Trigonal Ga5As4Sb from first principles

Ga5As4Sb was built from In5As4Sb (R-3m; itself made from InAs by substitution) by replacing In by Ga.

How was it computed?
The geometry is from r2SCAN (VASP, 450 eV cutoff) under symmetry constraints. Single-point runs followed with the hybrid HSE06 (VASP).

Computing times, on virtual CPUs of a shared Intel Xeon server
Method | k-points | One run
r2SCAN (VASP) | 8×8×8 | 2 min on 6 CPUs
MS-B86bl (VASP) | 8×8×8 | 2.2 min on 6 CPUs
HSE06 (VASP) | 8×8×8 | 2.7 h on 16 CPUs
One run is the wall time to compute the 10-atom cell from scratch, at fixed geometry with those k-points, plus any analysis of its bands, orbitals and charges, which differs between methods. HSE06 (VASP) takes its exact exchange from every second k-point along each axis.

A machine-learned potential finds that this structure, once disturbed, distorts and gains at least 66 meV per atom. HSE06 tends to make a metal's bands too wide and its moments too large, so a GGA is often nearer to measurement. The density of states is a broadened average over interpolated bands, and can be 20% or more from the value at the Fermi level itself.

Where are the atoms?
The crystal is trigonal (R-3m). Its primitive cell in JSON:
{"lattice_angstrom": [[-3.8004, 0.0, 0.0], [1.9002, -3.2912, 0.0], [1.9002, 1.0971, 15.9298]], "species": ["As", "As", "As", "As", "Ga", "Ga", "Ga", "Ga", "Ga", "Sb"], "fractional": [[0.8046, 0.9023, 0.7069], [0.1954, 0.0977, 0.2931], [0.3979, 0.699, 0.0969], [0.6021, 0.301, 0.9031], [0.4157, 0.2078, 0.6236], [0.5843, 0.7922, 0.3764], [0.7916, 0.3958, 0.1873], [0.0, 0.0, 0.0], [0.2084, 0.6042, 0.8127], [0.0, 0.5, 0.5]]}

What is known of its stability?
At 0 K, the machine-learned potential PET-OMAD-S finds a vibration that is very soft or unstable.

What does the calculation predict?
Formation energy (eV/atom): r2SCAN gives −0.029
Volume per atom (Å³): r2SCAN gives 19.92
Density of states at E_F (states/eV per atom): r2SCAN gives 0.49, HSE06 gives 0.40

It has no band gap in r2SCAN. It has none in HSE06 either. With 11×11×11 k-points in place of 8×8×8, r2SCAN gives a density of states at E_F of 0.43 states/eV per atom.